Relaxed structures: TaPt4S7Se3

Shear strain was applied to TaPt4S7Se3 between [1-100] and [0001]. The strain is the decrease of the right angle between them, in hundredths of a radian. Only the atoms relaxed in the strained cells.

TaPt4S7Se3 (P3m1), +2.25% shear strain between [1-100] and [0001], relaxed in r2SCAN+D3(BJ) (VASP):
{"group": "Cm", "cell": {"a": 6.164, "b": 3.559, "c": 27.056, "beta": 91.29}, "sites": [["Pt", "2a", 0.0004, 0, 0.796], ["Pt", "2a", 0.0027, 0, 0.595], ["Pt", "2a", 0.4964, 0.5, 0.4091], ["Pt", "2a", 0.5, 0.5, 0.9968], ["S", "2a", 0.1672, 0.5, 0.454], ["S", "2a", 0.1709, 0.5, 0.042], ["S", "2a", 0.3256, 0, 0.3638], ["S", "2a", 0.3284, 0, 0.145], ["S", "2a", 0.3292, 0, 0.9517], ["S", "2a", 0.3296, 0, 0.7502], ["S", "2a", 0.3319, 0, 0.5494], ["Se", "2a", 0.1717, 0.5, 0.8468], ["Se", "2a", 0.1721, 0.5, 0.257], ["Se", "2a", 0.174, 0.5, 0.6459], ["Ta", "2a", 0.4999, 0.5, 0.1973]]}

TaPt4S7Se3 (P3m1), +2.25% shear strain between [1-100] and [0001], relaxed in rev-vdW-DF2 (VASP):
{"group": "Cm", "cell": {"a": 6.211, "b": 3.585, "c": 26.343, "beta": 91.29}, "sites": [["Pt", "2a", 0.0015, 0, 0.7951], ["Pt", "2a", 0.0018, 0, 0.5953], ["Pt", "2a", 0.0024, 0, 0.9948], ["Pt", "2a", 0.4948, 0.5, 0.4112], ["S", "2a", 0.1655, 0.5, 0.4575], ["S", "2a", 0.1732, 0.5, 0.0414], ["S", "2a", 0.3241, 0, 0.3646], ["S", "2a", 0.3274, 0, 0.1434], ["S", "2a", 0.3309, 0, 0.7478], ["S", "2a", 0.3311, 0, 0.5482], ["S", "2a", 0.3318, 0, 0.9485], ["Se", "2a", 0.1708, 0.5, 0.2592], ["Se", "2a", 0.1728, 0.5, 0.8477], ["Se", "2a", 0.1729, 0.5, 0.6479], ["Ta", "2a", 0.4989, 0.5, 0.1974]]}

TaPt4S7Se3 (P3m1), +4.5% shear strain between [1-100] and [0001], relaxed in r2SCAN+D3(BJ) (VASP):
{"group": "Cm", "cell": {"a": 6.165, "b": 3.559, "c": 27.061, "beta": 92.58}, "sites": [["Pt", "2a", 0.0018, 0, 0.595], ["Pt", "2a", 0.0069, 0, 0.7958], ["Pt", "2a", 0.0072, 0, 0.9965], ["Pt", "2a", 0.4844, 0.5, 0.4097], ["S", "2a", 0.1594, 0.5, 0.4545], ["S", "2a", 0.1824, 0.5, 0.0417], ["S", "2a", 0.3093, 0, 0.3644], ["S", "2a", 0.3221, 0, 0.145], ["S", "2a", 0.3266, 0, 0.5493], ["S", "2a", 0.3317, 0, 0.7499], ["S", "2a", 0.3323, 0, 0.9515], ["Se", "2a", 0.1762, 0.5, 0.257], ["Se", "2a", 0.178, 0.5, 0.6458], ["Se", "2a", 0.183, 0.5, 0.8466], ["Ta", "2a", 0.4986, 0.5, 0.1973]]}

TaPt4S7Se3 (P3m1), +4.5% shear strain between [1-100] and [0001], relaxed in rev-vdW-DF2 (VASP):
{"group": "Cm", "cell": {"a": 6.212, "b": 3.585, "c": 26.348, "beta": 92.58}, "sites": [["Pt", "2a", 0.0103, 0, 0.7946], ["Pt", "2a", 0.0208, 0, 0.9937], ["Pt", "2a", 0.4769, 0.5, 0.4123], ["Pt", "2a", 0.4965, 0.5, 0.5954], ["S", "2a", 0.1518, 0.5, 0.4585], ["S", "2a", 0.1956, 0.5, 0.0403], ["S", "2a", 0.3022, 0, 0.3657], ["S", "2a", 0.3183, 0, 0.1438], ["S", "2a", 0.3215, 0, 0.5484], ["S", "2a", 0.3352, 0, 0.7473], ["S", "2a", 0.3458, 0, 0.9474], ["Se", "2a", 0.172, 0.5, 0.2596], ["Se", "2a", 0.1725, 0.5, 0.6481], ["Se", "2a", 0.1862, 0.5, 0.8472], ["Ta", "2a", 0.4946, 0.5, 0.1977]]}

TaPt4S7Se3 (P3m1), +6.75% shear strain between [1-100] and [0001], relaxed in r2SCAN+D3(BJ) (VASP):
{"group": "Cm", "cell": {"a": 6.167, "b": 3.559, "c": 27.069, "beta": 93.87}, "sites": [["Pt", "2a", 0.0614, 0, 0.9948], ["Pt", "2a", 0.377, 0.5, 0.4124], ["Pt", "2a", 0.435, 0.5, 0.5969], ["Pt", "2a", 0.4975, 0.5, 0.7959], ["S", "2a", 0.0574, 0.5, 0.4572], ["S", "2a", 0.1969, 0, 0.3669], ["S", "2a", 0.2415, 0.5, 0.0399], ["S", "2a", 0.2544, 0, 0.5512], ["S", "2a", 0.317, 0, 0.7501], ["S", "2a", 0.3814, 0, 0.9497], ["S", "2a", 0.4451, 0, 0.1419], ["Se", "2a", 0.1168, 0.5, 0.6478], ["Se", "2a", 0.1793, 0.5, 0.8467], ["Se", "2a", 0.3118, 0.5, 0.2541], ["Ta", "2a", 0.1274, 0, 0.1943]]}

TaPt4S7Se3 (P3m1), +6.75% shear strain between [1-100] and [0001], relaxed in rev-vdW-DF2 (VASP):
{"group": "Cm", "cell": {"a": 6.214, "b": 3.585, "c": 26.356, "beta": 93.87}, "sites": [["Pt", "2a", 0.0589, 0, 0.992], ["Pt", "2a", 0.3814, 0.5, 0.4159], ["Pt", "2a", 0.4368, 0.5, 0.5982], ["Pt", "2a", 0.4978, 0.5, 0.7949], ["S", "2a", 0.0615, 0.5, 0.4619], ["S", "2a", 0.2012, 0, 0.3689], ["S", "2a", 0.2391, 0.5, 0.0386], ["S", "2a", 0.2564, 0, 0.5511], ["S", "2a", 0.3174, 0, 0.7477], ["S", "2a", 0.3788, 0, 0.9457], ["S", "2a", 0.441, 0, 0.139], ["Se", "2a", 0.1187, 0.5, 0.6508], ["Se", "2a", 0.1797, 0.5, 0.8475], ["Se", "2a", 0.308, 0.5, 0.2549], ["Ta", "2a", 0.1234, 0, 0.193]]}
